Relaxed structures: AuAg2

In AuAg2, one Ag atom in 18 was replaced by Cu, Pd or Pt. All runs used one cell of 27 atoms, in which the atoms and the lattice relaxed.

AuAg2 (I4/mmm), relaxed in r2SCAN:
{"group": "I4/mmm", "cell": {"a": 2.88, "c": 12.535}, "sites": [["Ag", "4e", 0, 0, 0.3327], ["Au", "2a", 0, 0, 0]]}

AuAg2 (I4/mmm), relaxed in PBEsol:
{"group": "I4/mmm", "cell": {"a": 2.854, "c": 12.321}, "sites": [["Ag", "4e", 0, 0, 0.3328], ["Au", "2a", 0, 0, 0]]}

AuAg2 (I4/mmm), relaxed in r2SCAN+SOC:
{"group": "I4/mmm", "cell": {"a": 2.872, "c": 12.539}, "sites": [["Ag", "4e", 0, 0, 0.3329], ["Au", "2a", 0, 0, 0]]}

AuAg2 (I4/mmm), relaxed in HSE06:
{"group": "I4/mmm", "cell": {"a": 2.889, "c": 12.651}, "sites": [["Ag", "4e", 0, 0, 0.3334], ["Au", "2a", 0, 0, 0]]}

AuAg2 (I4/mmm), relaxed in HSEsol:
{"group": "I4/mmm", "cell": {"a": 2.853, "c": 12.411}, "sites": [["Ag", "4e", 0, 0, 0.3331], ["Au", "2a", 0, 0, 0]]}

Cu substituting for Ag in AuAg2 (I4/mmm), 1 in 18, relaxed in r2SCAN:
{"group": "I4mm", "cell": {"a": 8.616, "c": 12.466}, "sites": [["Ag", "2a", 0, 0, 0.9999], ["Ag", "8c", 0.1645, 0.1645, 0.497], ["Ag", "8c", 0.1663, 0.1663, 0.8345], ["Ag", "8d", 0, 0.3299, 0.3344], ["Ag", "8d", 0, 0.3332, 0.9998], ["Au", "2a", 0, 0, 0.6666], ["Au", "8c", 0.1653, 0.1653, 0.1693], ["Au", "8d", 0, 0.3332, 0.6666], ["Cu", "2a", 0, 0, 0.3274]]}

Cu substituting for Ag in AuAg2 (I4/mmm), 1 in 18, relaxed in PBEsol:
{"group": "I4mm", "cell": {"a": 8.538, "c": 12.265}, "sites": [["Ag", "2a", 0, 0, 0.9999], ["Ag", "8c", 0.1646, 0.1646, 0.4973], ["Ag", "8c", 0.1664, 0.1664, 0.8343], ["Ag", "8d", 0, 0.3301, 0.3342], ["Ag", "8d", 0, 0.3333, 0.9998], ["Au", "2a", 0, 0, 0.6667], ["Au", "8c", 0.1653, 0.1653, 0.1689], ["Au", "8d", 0, 0.3332, 0.6666], ["Cu", "2a", 0, 0, 0.3285]]}

Cu substituting for Ag in AuAg2 (I4/mmm), 1 in 18, relaxed in r2SCAN+SOC:
{"group": "I4mm", "cell": {"a": 8.591, "c": 12.473}, "sites": [["Ag", "2a", 0, 0, 0.0001], ["Ag", "8c", 0.1646, 0.1646, 0.4973], ["Ag", "8c", 0.1663, 0.1663, 0.8343], ["Ag", "8d", 0, 0.3297, 0.3342], ["Ag", "8d", 0, 0.3333, 0.0001], ["Au", "2a", 0, 0, 0.6667], ["Au", "8c", 0.1653, 0.1653, 0.1692], ["Au", "8d", 0, 0.3332, 0.6666], ["Cu", "2a", 0, 0, 0.3264]]}

Cu substituting for Ag in AuAg2 (I4/mmm), 1 in 18, relaxed in HSE06:
{"group": "I4mm", "cell": {"a": 8.641, "c": 12.596}, "sites": [["Ag", "2a", 0, 0, 0.0005], ["Ag", "8c", 0.1649, 0.1649, 0.4981], ["Ag", "8c", 0.1664, 0.1664, 0.8337], ["Ag", "8d", 0, 0.3298, 0.3337], ["Ag", "8d", 0, 0.3333, 0.0005], ["Au", "2a", 0, 0, 0.6667], ["Au", "8c", 0.1654, 0.1654, 0.1689], ["Au", "8d", 0, 0.3332, 0.6667], ["Cu", "2a", 0, 0, 0.3269]]}

Pd substituting for Ag in AuAg2 (I4/mmm), 1 in 18, relaxed in r2SCAN:
{"group": "I4mm", "cell": {"a": 8.672, "c": 12.351}, "sites": [["Ag", "2a", 0, 0, 0.9995], ["Ag", "8c", 0.1657, 0.1657, 0.4986], ["Ag", "8c", 0.1667, 0.1667, 0.8338], ["Ag", "8d", 0, 0.3319, 0.334], ["Ag", "8d", 0, 0.3331, 0.9997], ["Au", "2a", 0, 0, 0.6667], ["Au", "8c", 0.1661, 0.1661, 0.1674], ["Au", "8d", 0, 0.3334, 0.6668], ["Pd", "2a", 0, 0, 0.3324]]}

Pd substituting for Ag in AuAg2 (I4/mmm), 1 in 18, relaxed in PBEsol:
{"group": "I4mm", "cell": {"a": 8.575, "c": 12.206}, "sites": [["Ag", "2a", 0, 0, 0.9995], ["Ag", "8c", 0.1658, 0.1658, 0.4986], ["Ag", "8c", 0.1667, 0.1667, 0.8339], ["Ag", "8d", 0, 0.3321, 0.334], ["Ag", "8d", 0, 0.3332, 0.9997], ["Au", "2a", 0, 0, 0.6666], ["Au", "8c", 0.1662, 0.1662, 0.1674], ["Au", "8d", 0, 0.3333, 0.6668], ["Pd", "2a", 0, 0, 0.3324]]}

Pd substituting for Ag in AuAg2 (I4/mmm), 1 in 18, relaxed in r2SCAN+SOC:
{"group": "I4mm", "cell": {"a": 8.643, "c": 12.374}, "sites": [["Ag", "2a", 0, 0, 0.9997], ["Ag", "8c", 0.1658, 0.1658, 0.4988], ["Ag", "8c", 0.1667, 0.1667, 0.8337], ["Ag", "8d", 0, 0.332, 0.3339], ["Ag", "8d", 0, 0.3331, 0.9999], ["Au", "2a", 0, 0, 0.6666], ["Au", "8c", 0.1661, 0.1661, 0.1674], ["Au", "8d", 0, 0.3334, 0.6668], ["Pd", "2a", 0, 0, 0.332]]}

Pd substituting for Ag in AuAg2 (I4/mmm), 1 in 18, relaxed in HSE06:
{"group": "I4mm", "cell": {"a": 8.71, "c": 12.421}, "sites": [["Ag", "2a", 0, 0, 0.0003], ["Ag", "8c", 0.1657, 0.1657, 0.4992], ["Ag", "8c", 0.1668, 0.1668, 0.8331], ["Ag", "8d", 0, 0.3316, 0.3333], ["Ag", "8d", 0, 0.3331, 0.0004], ["Au", "2a", 0, 0, 0.6666], ["Au", "8c", 0.1659, 0.1659, 0.1675], ["Au", "8d", 0, 0.3334, 0.6668], ["Pd", "2a", 0, 0, 0.332]]}

Pt substituting for Ag in AuAg2 (I4/mmm), 1 in 18, relaxed in r2SCAN:
{"group": "I4mm", "cell": {"a": 8.674, "c": 12.347}, "sites": [["Ag", "2a", 0, 0, 0.9993], ["Ag", "8c", 0.1655, 0.1655, 0.4983], ["Ag", "8c", 0.1665, 0.1665, 0.834], ["Ag", "8d", 0, 0.3323, 0.3342], ["Ag", "8d", 0, 0.333, 0.9999], ["Au", "2a", 0, 0, 0.6674], ["Au", "8c", 0.1665, 0.1665, 0.1671], ["Au", "8d", 0, 0.3331, 0.6669], ["Pt", "2a", 0, 0, 0.3316]]}

Pt substituting for Ag in AuAg2 (I4/mmm), 1 in 18, relaxed in PBEsol:
{"group": "I4mm", "cell": {"a": 8.577, "c": 12.206}, "sites": [["Ag", "2a", 0, 0, 0.9993], ["Ag", "8c", 0.1657, 0.1657, 0.4985], ["Ag", "8c", 0.1665, 0.1665, 0.834], ["Ag", "8d", 0, 0.3325, 0.3342], ["Ag", "8d", 0, 0.3331, 0.9998], ["Au", "2a", 0, 0, 0.6671], ["Au", "8c", 0.1666, 0.1666, 0.1671], ["Au", "8d", 0, 0.3331, 0.6669], ["Pt", "2a", 0, 0, 0.3318]]}

Pt substituting for Ag in AuAg2 (I4/mmm), 1 in 18, relaxed in r2SCAN+SOC:
{"group": "I4mm", "cell": {"a": 8.647, "c": 12.364}, "sites": [["Ag", "2a", 0, 0, 0.9996], ["Ag", "8c", 0.1654, 0.1654, 0.4983], ["Ag", "8c", 0.1664, 0.1664, 0.8339], ["Ag", "8d", 0, 0.3325, 0.334], ["Ag", "8d", 0, 0.3329, 0.0002], ["Au", "2a", 0, 0, 0.6673], ["Au", "8c", 0.1666, 0.1666, 0.1672], ["Au", "8d", 0, 0.333, 0.6669], ["Pt", "2a", 0, 0, 0.3305]]}

Pt substituting for Ag in AuAg2 (I4/mmm), 1 in 18, relaxed in HSE06:
{"group": "I4mm", "cell": {"a": 8.708, "c": 12.416}, "sites": [["Ag", "2a", 0, 0, 0.0001], ["Ag", "8c", 0.1652, 0.1652, 0.4986], ["Ag", "8c", 0.1665, 0.1665, 0.8333], ["Ag", "8d", 0, 0.3318, 0.3335], ["Ag", "8d", 0, 0.3329, 0.0007], ["Au", "2a", 0, 0, 0.6673], ["Au", "8c", 0.1663, 0.1663, 0.1674], ["Au", "8d", 0, 0.3331, 0.6669], ["Pt", "2a", 0, 0, 0.3308]]}

Pt substituting for Ag in AuAg2 (I4/mmm), 1 in 18, relaxed in HSEsol:
{"group": "I4mm", "cell": {"a": 8.585, "c": 12.243}, "sites": [["Ag", "2a", 0, 0, 0.9997], ["Ag", "8c", 0.1655, 0.1655, 0.4986], ["Ag", "8c", 0.1666, 0.1666, 0.8337], ["Ag", "8d", 0, 0.3322, 0.3338], ["Ag", "8d", 0, 0.333, 0.0002], ["Au", "2a", 0, 0, 0.6672], ["Au", "8c", 0.1664, 0.1664, 0.1672], ["Au", "8d", 0, 0.3331, 0.6669], ["Pt", "2a", 0, 0, 0.3314]]}
